Relaxed structures: HoNi2Ge2

Films of HoNi2Ge2 with (100) faces were cut to different thicknesses. Each has the bulk's composition, and bare surfaces. The in-plane lattice was held at the bulk's, and all atoms relaxed.

HoNi2Ge2 (I4/mmm), spin-polarized, not the ground state, relaxed in PBEsol:
{"group": "I4/mmm", "cell": {"a": 3.99, "c": 9.85}, "sites": [["Ge", "4e", 0, 0, 0.3718], ["Ho", "2a", 0, 0, 0], ["Ni", "4d", 0, 0.5, 0.25]]}

HoNi2Ge2 (I4/mmm), spin-polarized, not the ground state, relaxed in r2SCAN:
{"group": "I4/mmm", "cell": {"a": 4.03, "c": 9.881}, "sites": [["Ge", "4e", 0, 0, 0.3704], ["Ho", "2a", 0, 0, 0], ["Ni", "4d", 0, 0.5, 0.25]]}

The (100) surface of HoNi2Ge2 (I4/mmm), 4.0 Å film, spin-polarized, not the ground state, relaxed in PBEsol:
10
Lattice="9.8505 0 0 0 3.9904 0 0 0 14.9952" pbc="T T F"
Ge 1.382 1.995 6.184
Ge 8.468 1.995 6.184
Ni 2.363 0 6.772
Ni 7.488 0 6.772
Ho 4.925 1.995 6.93
Ho 0 0 8.065
Ni 2.563 1.995 8.224
Ni 7.288 1.995 8.224
Ge 3.543 0 8.811
Ge 6.308 0 8.811
